Relaxed structures: Y2CuAu

In Y2CuAu, every Y atom was replaced by Dy, Er or Lu. Each began in the structure of Y2CuAu, and the atoms and the lattice relaxed within its symmetry.

Y2CuAu (Fm-3m), relaxed in PBEsol+U (VASP):
{"group": "Fm-3m", "cell": {"a": 6.986}, "sites": [["Au", "4b", 0, 0, 0.5], ["Cu", "4a", 0, 0, 0], ["Y", "8c", 0.25, 0.25, 0.25]]}

Y2CuAu (Fm-3m), relaxed in vdW-DF-C09 (SIESTA):
{"group": "Fm-3m", "cell": {"a": 6.97}, "sites": [["Au", "4b", 0, 0, 0.5], ["Cu", "4a", 0, 0, 0], ["Y", "8c", 0.25, 0.25, 0.25]]}

Dy2CuAu (Fm-3m), spin-polarized, relaxed in PBEsol+U (VASP):
{"group": "Fm-3m", "cell": {"a": 6.997}, "sites": [["Au", "4b", 0, 0, 0.5], ["Cu", "4a", 0, 0, 0], ["Dy", "8c", 0.25, 0.25, 0.25]]}

Dy2CuAu (Fm-3m), spin-polarized, relaxed in r2SCAN (VASP):
{"group": "Fm-3m", "cell": {"a": 7.073}, "sites": [["Au", "4b", 0, 0, 0.5], ["Cu", "4a", 0, 0, 0], ["Dy", "8c", 0.25, 0.25, 0.25]]}

Dy2CuAu (Fm-3m), spin-polarized, relaxed in SCAN+rVV10 (VASP):
{"group": "Fm-3m", "cell": {"a": 6.986}, "sites": [["Au", "4b", 0, 0, 0.5], ["Cu", "4a", 0, 0, 0], ["Dy", "8c", 0.25, 0.25, 0.25]]}

Dy2CuAu (Fm-3m), spin-polarized, relaxed in HSE06 (our DFT code):
{"group": "Fm-3m", "cell": {"a": 7.098}, "sites": [["Au", "4b", 0, 0, 0.5], ["Cu", "4a", 0, 0, 0], ["Dy", "8c", 0.25, 0.25, 0.25]]}

Er2CuAu (Fm-3m), spin-polarized, relaxed in PBEsol (our DFT code):
{"group": "Fm-3m", "cell": {"a": 6.957}, "sites": [["Au", "4b", 0, 0, 0.5], ["Cu", "4a", 0, 0, 0], ["Er", "8c", 0.25, 0.25, 0.25]]}

Er2CuAu (Fm-3m), spin-polarized, relaxed in r2SCAN (VASP):
{"group": "Fm-3m", "cell": {"a": 6.987}, "sites": [["Au", "4b", 0, 0, 0.5], ["Cu", "4a", 0, 0, 0], ["Er", "8c", 0.25, 0.25, 0.25]]}

Er2CuAu (Fm-3m), spin-polarized, relaxed in HSE06 (our DFT code):
{"group": "Fm-3m", "cell": {"a": 7.03}, "sites": [["Au", "4b", 0, 0, 0.5], ["Cu", "4a", 0, 0, 0], ["Er", "8c", 0.25, 0.25, 0.25]]}

Lu2CuAu (Fm-3m), relaxed in PBEsol (our DFT code):
{"group": "Fm-3m", "cell": {"a": 6.832}, "sites": [["Au", "4b", 0, 0, 0.5], ["Cu", "4a", 0, 0, 0], ["Lu", "8c", 0.25, 0.25, 0.25]]}

Lu2CuAu (Fm-3m), relaxed in r2SCAN (VASP):
{"group": "Fm-3m", "cell": {"a": 6.893}, "sites": [["Au", "4b", 0, 0, 0.5], ["Cu", "4a", 0, 0, 0], ["Lu", "8c", 0.25, 0.25, 0.25]]}

Lu2CuAu (Fm-3m), relaxed in HSE06 (our DFT code):
{"group": "Fm-3m", "cell": {"a": 6.956}, "sites": [["Au", "4b", 0, 0, 0.5], ["Cu", "4a", 0, 0, 0], ["Lu", "8c", 0.25, 0.25, 0.25]]}

Lu2CuAu (Fm-3m), relaxed in vdW-DF-C09 (SIESTA):
{"group": "Fm-3m", "cell": {"a": 6.815}, "sites": [["Au", "4b", 0, 0, 0.5], ["Cu", "4a", 0, 0, 0], ["Lu", "8c", 0.25, 0.25, 0.25]]}

Lu2CuAu (Fm-3m), held on the lattice of Y2CuAu, relaxed in PBEsol (our DFT code):
{"group": "Fm-3m", "cell": {"a": 6.99}, "sites": [["Au", "4b", 0, 0, 0.5], ["Cu", "4a", 0, 0, 0], ["Lu", "8c", 0.25, 0.25, 0.25]]}

Lu2CuAu (Fm-3m), held on the lattice of Y2CuAu, relaxed in r2SCAN (VASP):
{"group": "Fm-3m", "cell": {"a": 7.061}, "sites": [["Au", "4b", 0, 0, 0.5], ["Cu", "4a", 0, 0, 0], ["Lu", "8c", 0.25, 0.25, 0.25]]}

Lu2CuAu (Fm-3m), held on the lattice of Y2CuAu, relaxed in HSE06 (our DFT code):
{"group": "Fm-3m", "cell": {"a": 7.095}, "sites": [["Au", "4b", 0, 0, 0.5], ["Cu", "4a", 0, 0, 0], ["Lu", "8c", 0.25, 0.25, 0.25]]}
